Relaxed structures: Ta2Nb3P5

One point defect at a time was put into Ta2Nb3P5: P vacancy (site 2 of 3); P vacancy (site 3 of 3). The perfect cell has 30 atoms. Its lattice was held, and the atoms relaxed.

A neutral P vacancy (site 2 of 3) in Ta2Nb3P5 (P-6m2), 30-atom cell, relaxed in PBEsol (VASP):
{"group": "P31m", "cell": {"a": 5.698, "c": 16.58}, "sites": [["Nb", "3c", 0, 0.3324, 0.9992], ["Nb", "3c", 0, 0.3331, 0.6011], ["Nb", "3c", 0, 0.3337, 0.4], ["P", "1a", 0, 0, 0.0973], ["P", "1a", 0, 0, 0.2998], ["P", "1a", 0, 0, 0.5003], ["P", "1a", 0, 0, 0.7024], ["P", "2b", "1/3", "2/3", 0.0977], ["P", "2b", "1/3", "2/3", 0.2991], ["P", "2b", "1/3", "2/3", 0.5009], ["P", "2b", "1/3", "2/3", 0.7021], ["P", "2b", "1/3", "2/3", 0.9001], ["Ta", "3c", 0, 0.3321, 0.8007], ["Ta", "3c", 0, 0.333, 0.199]]}

A neutral P vacancy (site 3 of 3) in Ta2Nb3P5 (P-6m2), 30-atom cell, relaxed in PBEsol (VASP):
{"group": "P-62m", "cell": {"a": 5.698, "c": 16.58}, "sites": [["Nb", "3f", 0, 0.3337, 0], ["Nb", "6i", 0, 0.3326, 0.4005], ["P", "2d", "1/3", "2/3", 0.5], ["P", "2e", 0, 0, 0.1002], ["P", "2e", 0, 0, 0.3025], ["P", "4h", "1/3", "2/3", 0.1008], ["P", "4h", "1/3", "2/3", 0.3022], ["Ta", "6i", 0, 0.333, 0.201]]}
